Relaxed structures: MgBe3O4

Films of MgBe3O4 with (010) faces were cut to different thicknesses. Each has the bulk's composition, and bare surfaces. Indices refer to the conventional cell of the ordered crystal (Cm). On the hexagonal axes of the simpler crystal in which Mg and Be aren't told apart, (010) is of the type {11-20}. The in-plane lattice was held at the bulk's, and all atoms relaxed.

The (010) surface of MgBe3O4 (Cm), 4.3 Å film, relaxed in PBE (VASP):
24
Lattice="9.2652 0.0003 0 -0.1123 5.0063 0 0 0 15.8548" pbc="T T F"
O 5.212 0.677 6.289
Mg -0.074 4.173 6.412
O 0.781 0.932 6.535
O 7.32 4.199 6.591
O 2.806 4.268 6.606
Be 6.695 0.55 6.716
Be 4.368 4.414 6.69
Be 2.286 0.688 6.758
O 7.041 1.644 7.927
Be 0.491 1.655 7.927
O 2.837 1.695 7.927
Mg 4.826 1.728 7.927
O 0.672 3.206 7.927
Be 2.321 3.346 7.927
Be 6.817 3.384 7.927
O 5.056 3.62 7.927
Be 6.695 0.55 9.139
Be 2.286 0.688 9.097
O 2.806 4.268 9.249
Be 4.368 4.414 9.165
O 0.781 0.932 9.32
O 7.32 4.199 9.263
Mg -0.074 4.173 9.442
O 5.212 0.677 9.566

The (010) surface of MgBe3O4 (Cm), 5.7 Å film, relaxed in PBE (VASP):
32
Lattice="9.2652 0.0003 0 -0.1123 5.0063 0 0 0 17.2822" pbc="T T F"
Mg -0.048 4.154 6.32
O 5.277 0.654 6.364
O 7.35 4.204 6.523
O 0.716 0.913 6.568
Be 6.781 0.57 6.716
O 2.831 4.308 6.792
Be 4.401 4.405 6.806
Be 2.182 0.683 6.969
Be 0.048 1.687 7.827
O 7.406 1.673 7.79
Be 6.85 3.381 7.777
Mg 4.681 1.691 7.863
O 0.612 3.202 7.851
O 5.143 3.53 7.93
O 2.758 1.701 8.031
Be 2.246 3.297 7.963
Be 6.935 0.794 9.319
O 7.334 4.205 9.251
O 5.3 0.699 9.432
O 0.567 1.027 9.352
Mg -0.008 4.194 9.419
Be 2.273 0.877 9.505
O 2.717 4.177 9.493
Be 4.624 4.19 9.455
Be 6.758 3.186 10.313
O 7.519 1.805 10.49
Be 9.09 1.902 10.476
Be 2.092 3.073 10.566
O 5.293 3.416 10.714
O 2.774 1.701 10.759
O 0.588 3.157 10.918
Mg 4.64 1.651 10.963

The (010) surface of MgBe3O4 (Cm), 7.1 Å film, relaxed in PBE (VASP):
40
Lattice="9.2652 0.0003 0 -0.1123 5.0063 0 0 0 18.7096" pbc="T T F"
O 5.329 0.655 6.338
Mg -0.063 4.121 6.31
O 0.687 0.886 6.567
O 7.359 4.174 6.642
O 2.844 4.324 6.71
Be 6.805 0.545 6.798
Be 4.417 4.42 6.766
Be 2.169 0.681 6.906
Mg 4.675 1.717 7.787
O 0.624 3.172 7.817
O 7.423 1.641 7.911
Be 0.042 1.658 7.87
Be 2.25 3.333 7.934
Be 6.84 3.379 7.923
O 5.12 3.548 7.934
O 2.753 1.715 7.974
O 5.282 0.752 9.355
Be 6.928 0.79 9.355
Be 2.241 0.933 9.355
O 0.56 0.991 9.355
Mg -0.048 4.123 9.355
O 7.279 4.136 9.355
O 2.728 4.215 9.355
Be 4.565 4.257 9.355
O 2.753 1.715 10.736
O 7.423 1.641 10.799
Be 0.042 1.658 10.84
Be 2.25 3.333 10.776
Be 6.84 3.379 10.787
O 5.12 3.548 10.775
Mg 4.675 1.717 10.923
O 0.624 3.172 10.892
Be 2.169 0.681 11.803
Be 6.805 0.545 11.912
Be 4.417 4.42 11.943
O 2.844 4.324 12
O 0.687 0.886 12.143
O 7.359 4.174 12.068
O 5.329 0.655 12.371
Mg -0.063 4.121 12.4
